Relaxed structures: RuIr3

In RuIr3, one Ir atom in 24 (site 3 of 3) was replaced by Ni, In or Au. All runs used one cell of 32 atoms, in which the atoms and the lattice relaxed.

RuIr3 (C2/m), relaxed in HSE06:
{"group": "C2/m", "cell": {"a": 5.382, "b": 5.377, "c": 8.076, "beta": 109.4}, "sites": [["Ir", "4e", 0.25, 0.25, 0], ["Ir", "4h", 0, 0.2499, 0.5], ["Ir", "4i", 0.1237, 0.5, 0.2472], ["Ru", "4i", 0.1264, 0, 0.253]]}

Ni substituting for Ir (site 3 of 3) in RuIr3 (C2/m), 1 in 24, relaxed in r2SCAN:
32
Lattice="0.0027 -7.6365 0.0021 7.6365 -0.0027 0.0021 1.9119 -1.9119 7.6438" pbc="T T T"
Ir 0.004 -5.729 0.006
Ir 1.912 -3.821 0.006
Ru 3.821 -7.638 1.929
Ir 1.912 -5.728 1.896
Ir 5.731 -5.73 1.878
Ru 7.637 -3.82 1.943
Ir 1.911 -1.912 1.876
Ir 5.73 -1.913 1.884
Ru 7.639 -7.639 1.955
Ru 3.82 -3.819 1.953
Ir 1.915 -7.638 3.824
Ir 5.729 -7.638 3.816
Ir 3.821 -5.732 3.824
Ir 7.64 -5.722 3.838
Ir 1.903 -3.82 3.836
Ir 5.739 -3.822 3.83
Ir 3.818 -1.91 3.814
Ir 7.639 -1.922 3.83
Ru 1.908 -5.725 5.712
Ru 5.736 -5.725 5.718
Ru 1.906 -1.917 5.716
Ru 5.735 -1.918 5.724
Ir 3.823 -7.639 5.753
Ir 7.641 -7.641 5.754
Ir 3.821 -3.821 5.752
Ni 7.639 -3.822 5.754
Ir 3.823 -9.547 7.644
Ir 5.73 -7.64 7.644
Ir 7.64 -5.723 7.639
Ir 5.738 -3.824 7.633
Ir 9.54 -3.823 7.639
Ir 7.64 -1.921 7.633

Ni substituting for Ir (site 3 of 3) in RuIr3 (C2/m), 1 in 24, relaxed in PBEsol:
32
Lattice="0.0026 -7.6079 0.0019 7.6079 -0.0026 0.0019 1.9046 -1.9046 7.6118" pbc="T T T"
Ir 0.004 -5.707 0.005
Ir 1.904 -3.806 0.005
Ru 3.806 -7.609 1.917
Ru 7.61 -7.61 1.942
Ir 1.904 -5.707 1.891
Ir 5.71 -5.709 1.874
Ru 3.805 -3.805 1.94
Ru 7.609 -3.806 1.93
Ir 1.904 -1.904 1.872
Ir 5.708 -1.906 1.88
Ir 1.907 -7.61 3.808
Ir 5.708 -7.609 3.802
Ir 3.807 -5.71 3.808
Ir 7.611 -5.701 3.82
Ir 1.896 -3.805 3.819
Ir 5.717 -3.808 3.814
Ir 3.804 -1.902 3.8
Ir 7.611 -1.915 3.814
Ir 3.808 -7.611 5.727
Ir 7.612 -7.612 5.727
Ru 1.9 -5.703 5.691
Ru 5.715 -5.704 5.697
Ir 3.807 -3.806 5.725
Ni 7.61 -3.808 5.728
Ru 1.898 -1.91 5.695
Ru 5.714 -1.912 5.701
Ir 3.808 -9.512 7.613
Ir 5.709 -7.611 7.613
Ir 7.611 -5.702 7.607
Ir 5.717 -3.809 7.602
Ir 9.504 -3.808 7.607
Ir 7.612 -1.914 7.602

Ni substituting for Ir (site 3 of 3) in RuIr3 (C2/m), 1 in 24, relaxed in HSE06:
32
Lattice="0.0023 -7.5911 0.0022 7.5911 -0.0023 0.0022 1.9006 -1.9006 7.6067" pbc="T T T"
Ir 0.003 -5.695 0.006
Ir 1.901 -3.798 0.006
Ru 3.798 -7.593 1.926
Ir 1.9 -5.694 1.881
Ir 5.698 -5.696 1.859
Ru 7.59 -3.796 1.939
Ir 1.899 -1.901 1.857
Ir 5.696 -1.902 1.869
Ru 7.592 -7.594 1.958
Ru 3.797 -3.795 1.956
Ir 1.903 -7.592 3.805
Ir 5.696 -7.592 3.797
Ir 3.798 -5.697 3.805
Ir 7.594 -5.69 3.821
Ir 1.893 -3.797 3.818
Ir 5.705 -3.798 3.811
Ir 3.795 -1.899 3.794
Ir 7.593 -1.911 3.811
Ir 3.799 -7.594 5.729
Ir 7.595 -7.595 5.73
Ru 1.9 -5.695 5.679
Ru 5.696 -5.697 5.687
Ir 3.798 -3.799 5.728
Ni 7.593 -3.799 5.728
Ru 1.9 -1.9 5.685
Ru 5.698 -1.903 5.696
Ir 5.696 -7.595 7.605
Ir 7.595 -5.69 7.604
Ir 5.702 -3.801 7.596
Ir 9.485 -3.801 7.604
Ir 3.798 -1.899 7.603
Ir 7.595 -1.907 7.596

In substituting for Ir (site 3 of 3) in RuIr3 (C2/m), 1 in 24, relaxed in r2SCAN:
32
Lattice="0.0023 -7.6785 0.001 7.6785 -0.0023 0.001 1.9212 -1.9212 7.693" pbc="T T T"
Ir 5.76 -7.641 0.042
Ir 7.678 -5.761 0.005
Ir 5.759 -3.878 0.045
Ir 1.92 -3.838 0.004
Ir 0.038 -1.918 0.044
Ir 3.801 -1.92 0.041
Ru 3.844 -7.682 1.942
Ru 7.679 -7.682 1.932
Ir 1.921 -5.759 1.902
Ir 5.762 -5.76 1.924
Ru 3.842 -3.839 1.931
Ir 1.92 -1.922 1.923
Ir 5.761 -1.923 1.884
Ru 7.678 -3.84 1.964
Ir 1.92 -7.676 3.847
Ir 5.764 -7.682 3.84
Ir 3.838 -5.758 3.847
Ir 7.685 -5.799 3.812
Ir 1.958 -3.844 3.811
Ir 5.726 -3.842 3.804
Ir 3.842 -1.924 3.839
Ir 7.68 -1.888 3.804
Ru 1.968 -5.806 5.744
Ir 3.842 -7.68 5.79
Ir 7.682 -7.681 5.79
Ru 5.716 -5.808 5.755
Ir 3.841 -3.842 5.789
In 7.68 -3.841 5.776
Ru 1.968 -1.875 5.754
Ru 5.713 -1.875 5.765
Ir 5.765 -7.682 7.693
Ir 3.842 -1.925 7.692

In substituting for Ir (site 3 of 3) in RuIr3 (C2/m), 1 in 24, relaxed in PBEsol:
32
Lattice="0.0023 -7.6481 0.0011 7.6481 -0.0023 0.0011 1.9137 -1.9137 7.6621" pbc="T T T"
Ir 5.738 -7.612 0.041
Ir 3.828 -5.738 0.001
Ir 7.648 -5.737 0.005
Ir 5.737 -3.862 0.044
Ir 1.912 -3.823 0.004
Ir 0.037 -1.911 0.043
Ir 3.787 -1.912 0.04
Ir 1.913 -0.003 0
Ru 3.828 -7.651 1.93
Ru 7.649 -7.651 1.923
Ir 1.913 -5.736 1.898
Ir 5.739 -5.738 1.917
Ru 3.826 -3.824 1.922
Ir 1.913 -1.914 1.916
Ir 5.738 -1.915 1.881
Ru 7.648 -3.825 1.952
Ir 5.741 -7.652 3.826
Ir 1.913 -7.646 3.831
Ir 7.653 -5.776 3.796
Ir 3.823 -5.736 3.831
Ir 1.951 -3.828 3.795
Ir 5.703 -3.826 3.789
Ir 3.827 -1.916 3.825
Ir 7.649 -1.88 3.789
Ru 1.959 -5.782 5.726
Ru 5.695 -5.783 5.734
Ru 1.958 -1.87 5.733
Ru 5.693 -1.87 5.742
Ir 7.652 -7.651 5.764
Ir 3.827 -7.65 5.764
Ir 3.826 -3.827 5.763
In 7.65 -3.827 5.752

In substituting for Ir (site 3 of 3) in RuIr3 (C2/m), 1 in 24, relaxed in HSE06:
32
Lattice="0.0031 -7.6349 0.0007 7.6349 -0.0031 0.0007 1.9102 -1.9102 7.6531" pbc="T T T"
Ir 5.728 -7.596 0.042
Ir 7.634 -5.73 0.004
Ir 5.726 -3.858 0.047
Ir 1.911 -3.815 0.004
Ir 0.039 -1.907 0.047
Ir 3.777 -1.909 0.041
Ru 3.824 -7.64 1.936
Ru 7.636 -7.642 1.928
Ir 1.909 -5.725 1.886
Ir 5.73 -5.727 1.911
Ru 3.823 -3.817 1.927
Ir 1.908 -1.911 1.91
Ir 5.73 -1.914 1.866
Ru 7.632 -3.817 1.958
Ir 1.908 -7.631 3.829
Ir 5.734 -7.639 3.818
Ir 7.643 -5.765 3.793
Ir 3.815 -5.724 3.829
Ir 1.946 -3.824 3.792
Ir 5.696 -3.822 3.78
Ir 3.82 -1.915 3.817
Ir 7.638 -1.881 3.78
Ru 1.957 -5.773 5.703
Ru 5.682 -5.776 5.721
In 7.635 -3.819 5.749
Ru 1.957 -1.863 5.721
Ru 5.679 -1.863 5.737
Ir 3.821 -7.637 5.764
Ir 7.639 -7.638 5.765
Ir 3.819 -3.82 5.764
Ir 5.733 -7.639 7.648
Ir 3.82 -1.914 7.647

Au substituting for Ir (site 3 of 3) in RuIr3 (C2/m), 1 in 24, relaxed in r2SCAN:
32
Lattice="0.0028 -7.6686 0.0009 7.6686 -0.0028 0.0009 1.9187 -1.9187 7.6789" pbc="T T T"
Ir 5.754 -7.641 0.034
Ir 5.754 -3.863 0.034
Ir 0.027 -1.918 0.033
Ir 3.805 -1.918 0.034
Ru 3.838 -7.671 1.937
Ir 1.919 -5.752 1.9
Ir 5.756 -5.755 1.894
Ir 1.919 -1.921 1.893
Ir 5.753 -1.92 1.886
Ru 7.668 -7.671 1.956
Ru 3.835 -3.833 1.955
Ru 7.668 -3.835 1.956
Ir 1.922 -7.669 3.841
Ir 5.754 -7.672 3.836
Ir 3.836 -5.755 3.841
Ir 7.674 -5.784 3.813
Ir 1.949 -3.838 3.812
Ir 5.727 -3.836 3.808
Ir 3.836 -1.918 3.835
Ir 7.669 -1.894 3.808
Ru 1.953 -5.785 5.725
Ru 5.722 -5.787 5.742
Ru 1.952 -1.886 5.741
Ir 3.837 -7.67 5.781
Ir 7.672 -7.672 5.78
Ir 3.836 -3.836 5.779
Au 7.67 -3.837 5.771
Ru 5.72 -1.887 5.758
Ir 1.922 -7.669 7.678
Ir 5.754 -7.671 7.676
Ir 3.836 -5.755 7.678
Ir 3.835 -1.918 7.675

Au substituting for Ir (site 3 of 3) in RuIr3 (C2/m), 1 in 24, relaxed in PBEsol:
32
Lattice="0.0026 -7.6389 0.001 7.6389 -0.0026 0.001 1.9114 -1.9114 7.6452" pbc="T T T"
Ir 5.732 -7.613 0.032
Ir 5.731 -3.847 0.032
Ir 0.026 -1.91 0.031
Ir 3.792 -1.911 0.031
Ru 3.822 -7.64 1.927
Ru 7.639 -7.641 1.943
Ir 1.912 -5.73 1.895
Ir 5.734 -5.733 1.889
Ru 3.82 -3.819 1.942
Ru 7.639 -3.821 1.943
Ir 1.912 -1.913 1.888
Ir 5.731 -1.912 1.882
Ir 1.915 -7.64 3.824
Ir 5.731 -7.642 3.82
Ir 7.643 -5.761 3.797
Ir 3.822 -5.733 3.824
Ir 1.94 -3.822 3.796
Ir 5.705 -3.822 3.794
Ir 3.822 -1.911 3.819
Ir 7.64 -1.887 3.794
Ru 1.943 -5.761 5.705
Ru 5.702 -5.762 5.72
Au 7.641 -3.822 5.744
Ru 1.942 -1.881 5.719
Ru 5.701 -1.883 5.733
Ir 3.822 -7.641 5.753
Ir 7.642 -7.642 5.752
Ir 3.821 -3.821 5.751
Ir 1.915 -7.639 7.645
Ir 5.731 -7.641 7.644
Ir 3.821 -5.733 7.645
Ir 3.82 -1.911 7.643

Au substituting for Ir (site 3 of 3) in RuIr3 (C2/m), 1 in 24, relaxed in HSE06:
32
Lattice="0.0033 -7.623 0.0006 7.623 -0.0033 0.0006 1.9072 -1.9072 7.642" pbc="T T T"
Ir 5.72 -7.593 0.035
Ir 5.721 -3.841 0.036
Ir 0.028 -1.908 0.035
Ir 3.78 -1.906 0.034
Ru 3.816 -7.626 1.93
Ir 1.908 -5.717 1.886
Ir 5.724 -5.721 1.875
Ru 7.621 -3.811 1.949
Ir 1.907 -1.911 1.875
Ir 5.72 -1.91 1.872
Ru 7.621 -7.627 1.958
Ru 3.814 -3.808 1.958
Ir 1.911 -7.623 3.822
Ir 5.721 -7.626 3.815
Ir 7.629 -5.751 3.795
Ir 3.813 -5.721 3.822
Ir 1.938 -3.816 3.794
Ir 5.695 -3.813 3.789
Ir 3.813 -1.908 3.815
Ir 7.623 -1.885 3.789
Ru 1.942 -5.752 5.691
Ru 5.685 -5.756 5.709
Au 7.624 -3.814 5.746
Ru 1.943 -1.872 5.709
Ru 5.684 -1.874 5.73
Ir 3.814 -7.624 5.757
Ir 7.627 -7.627 5.756
Ir 3.814 -3.814 5.756
Ir 1.91 -7.624 7.64
Ir 5.719 -7.625 7.635
Ir 3.814 -5.72 7.64
Ir 3.812 -1.906 7.634
